Relaxed structures: Cs2AuAlI6

In Cs2AuAlI6, every Al atom was replaced by Sc, Ga, Lu or Tl. Each began in the structure of Cs2AuAlI6, and the atoms and the lattice relaxed within its symmetry.

Cs2AuScI6 (P4/mmm), unstable to distortion according to a learned potential, relaxed in r2SCAN (VASP):
{"group": "P4/mmm", "cell": {"a": 5.771, "c": 12.727}, "sites": [["Au", "1b", 0, 0, 0.5], ["Cs", "2h", 0.5, 0.5, 0.2804], ["I", "2e", 0, 0.5, 0.5], ["I", "2f", 0, 0.5, 0], ["I", "2g", 0, 0, 0.2246], ["Sc", "1a", 0, 0, 0]]}

Cs2AuScI6 (P4/mmm), unstable to distortion according to a learned potential, relaxed in PBE (VASP):
{"group": "P4/mmm", "cell": {"a": 5.794, "c": 13.18}, "sites": [["Au", "1b", 0, 0, 0.5], ["Cs", "2h", 0.5, 0.5, 0.2866], ["I", "2e", 0, 0.5, 0.5], ["I", "2f", 0, 0.5, 0], ["I", "2g", 0, 0, 0.2177], ["Sc", "1a", 0, 0, 0]]}

Cs2AuLuI6 (P4/mmm), unstable to distortion according to a learned potential, relaxed in PBE (VASP):
{"group": "P4/mmm", "cell": {"a": 5.895, "c": 13.516}, "sites": [["Au", "1b", 0, 0, 0.5], ["Cs", "2h", 0.5, 0.5, 0.3006], ["I", "2e", 0, 0.5, 0.5], ["I", "2f", 0, 0.5, 0], ["I", "2g", 0, 0, 0.2186], ["Lu", "1a", 0, 0, 0]]}

Cs2AuTlI6 (P4/mmm), unstable to distortion according to a learned potential, relaxed in PBE (VASP):
{"group": "P4/mmm", "cell": {"a": 6.159, "c": 12.001}, "sites": [["Au", "1b", 0, 0, 0.5], ["Cs", "2h", 0.5, 0.5, 0.2641], ["I", "2e", 0, 0.5, 0.5], ["I", "2f", 0, 0.5, 0], ["I", "2g", 0, 0, 0.2731], ["Tl", "1a", 0, 0, 0]]}

Cs2AuScI6 (P4/mmm), held on the lattice of Cs2AuAlI6, relaxed in r2SCAN (VASP):
{"group": "P4/mmm", "cell": {"a": 5.767, "c": 11.96}, "sites": [["Au", "1b", 0, 0, 0.5], ["Cs", "2h", 0.5, 0.5, 0.2724], ["I", "2e", 0, 0.5, 0.5], ["I", "2f", 0, 0.5, 0], ["I", "2g", 0, 0, 0.2342], ["Sc", "1a", 0, 0, 0]]}

Cs2AuScI6 (P4/mmm), held on the lattice of Cs2AuAlI6, relaxed in PBE (VASP):
{"group": "P4/mmm", "cell": {"a": 5.808, "c": 12.134}, "sites": [["Au", "1b", 0, 0, 0.5], ["Cs", "2h", 0.5, 0.5, 0.2752], ["I", "2e", 0, 0.5, 0.5], ["I", "2f", 0, 0.5, 0], ["I", "2g", 0, 0, 0.2317], ["Sc", "1a", 0, 0, 0]]}
